Magnetic moments of Mn5Ag3Al5 (R3m)

The starting structure is that of Mn5Al8 (R3m), with the Al on one of its sites replaced by Ag.

VASP relaxed the atoms and the lattice in PBE, with PBE PAW potentials (Al, Mn_pv, Ag), a 520 eV cutoff, Gaussian smearing of 0.1 eV and 4×4×4 k-points along the computed cell's own vectors. The spins are collinear and spin–orbit coupling is left out, so no moment has an orbital part. An atom's moment is the part within a sphere round it, so the atoms' moments needn't add up to the cell's. In a test, such moments on V to Ni lay typically 0.2 to 0.4 μB from measured ordered moments. In a test, a search of spin orders like the one below ended with antiparallel spins for three in four known antiferromagnets, and with parallel ones for seven in eight ferromagnets.

Computing times, on virtual CPUs of a shared Intel Xeon server
Method | k-points | Work | Runs | Total CPU time
PBE (VASP) | 4×4×4 | 1 cell of 26 atoms, relaxed | 7 | 28 h
A total includes any relaxation, mostly from another method's geometry, and further runs for band edges, spin states, other properties or references, whose cells and meshes can differ.

The PBE formation energy is against the pure elements, each relaxed by the same method, and has no fitted corrections. In a test on known compounds, such values lay typically 0.05 eV per atom from measured enthalpies, and over 0.18 in one case of ten.

The crystal is trigonal (R3m). Its 26-atom cell in fractional coordinates:
a, b, c = 8.121, 8.121, 8.121 Å; α, β, γ = 110.58°, 110.58°, 110.58°
Al 0.6587 0.6587 0.6587
Al 0.0015 0.6539 0.6539
Al 0.6539 0.6539 0.0015
Al 0.6539 0.0015 0.6539
Al 0.616 0.3335 0.3335
Al 0.3335 0.3335 0.616
Al 0.3335 0.616 0.3335
Al 0.4053 0.7746 0.7746
Al 0.7746 0.7746 0.4053
Al 0.7746 0.4053 0.7746
Mn 0.235 0.235 0.235
Mn 0.8181 0.0024 0.0024
Mn 0.0024 0.0024 0.8181
Mn 0.0024 0.8181 0.0024
Mn 0.3019 0.0042 0.0042
Mn 0.0042 0.0042 0.3019
Mn 0.0042 0.3019 0.0042
Mn 0.0221 0.369 0.369
Mn 0.369 0.369 0.0221
Mn 0.369 0.0221 0.369
Ag 0.9919 0.6392 0.2311
Ag 0.6392 0.2311 0.9919
Ag 0.2311 0.9919 0.6392
Ag 0.9919 0.2311 0.6392
Ag 0.2311 0.6392 0.9919
Ag 0.6392 0.9919 0.2311

Spin moments in μB, in the same order of atoms:
PBE: 0.02 −0.02 −0.02 −0.02 −0.04 −0.04 −0.04 0.00 0.00 0.00 2.06 −1.64 −1.64 −1.64 2.25 2.25 2.25 3.37 3.37 3.37 −0.01 −0.01 −0.01 −0.01 −0.01 −0.01

Property | Method and value
Net spin moment of the 26-atom cell | PBE gives 13.89 μB
Formation energy | PBE gives 0.039 eV/atom
Volume | PBE gives 15.18 Å³ per atom

In PBE the state given has antiparallel spins that don't cancel, and no gap or one of under 0.1 eV. Its spins started with sizes of 4 μB on Mn. The crystal was first relaxed from a start with parallel spins, and two other patterns of signs were then tried at that geometry. The first state is the one given. The nearest other had antiparallel spins that don't cancel, with a net moment of 9.52 μB for this cell, and lay 24 meV per atom of Mn above it. An order that wasn't tried may lie lower. The relaxation kept the symmetry of the atoms and their starting spins. Any distortions of under 0.02 Å were then averaged out.

As the formation energy is positive, the crystal is unstable against its elements in this method.